Crystal record: VSn4S9Se (P3m1)

The starting structure is that of SnS2 (P-3m1), with 1/10 of the S replaced by Se and 1/5 of the Sn replaced by V in one ordered arrangement.

Method
PBE+D3(BJ): plane-wave DFT (VASP), gave the structure

Computing times, on virtual CPUs of a shared server
Method | k-points | One run
PBE+D3(BJ) (VASP) | 11×11×1 | not given
r2SCAN (GPAW) | 11×11×1 | 16 min on 8 CPUs
HSE03 (VASP) | 6×6×1 | not given
One run is the wall time to compute the 15-atom cell from scratch, at fixed geometry with those k-points, plus any analysis of its bands, orbitals and charges, which differs between methods.

The density of states is a broadened average over interpolated bands, and can be 20% or more from the value at the Fermi level itself. The formation energy's elemental references include the S8 molecule. The spins were started parallel, and another order may lie lower.

Structure
The crystal is trigonal, P3m1 (No. 156), with a = 3.609 Å, c = 28.831 Å. Its sites are S 1c (2/3, 1/3, 0.0495), 1a (0, 0, 0.1494), 1c (2/3, 1/3, 0.2534), 1a (0, 0, 0.3531), 1c (2/3, 1/3, 0.4572), 1c (2/3, 1/3, 0.6474), 1a (0, 0, 0.7418), 1c (2/3, 1/3, 0.8458), 1a (0, 0, 0.9455); V 1b (1/3, 2/3, 0.6059); Se 1a (0, 0, 0.5533); Sn 1b (1/3, 2/3, 0.9975), 1b (1/3, 2/3, 0.2014), 1b (1/3, 2/3, 0.4051), 1b (1/3, 2/3, 0.7938).

Properties
Formation energy (eV/atom): PBE+D3(BJ) gives −0.552
Spin moment per atom (μB): PBE+D3(BJ) gives 0.07
Volume per atom (Å³): PBE+D3(BJ) gives 21.68
Density of states within 0.4 eV of E_F (states/eV per atom): PBE+D3(BJ) gives 0.19

It has no band gap in PBE+D3(BJ), and the states at the Fermi level are mainly V d.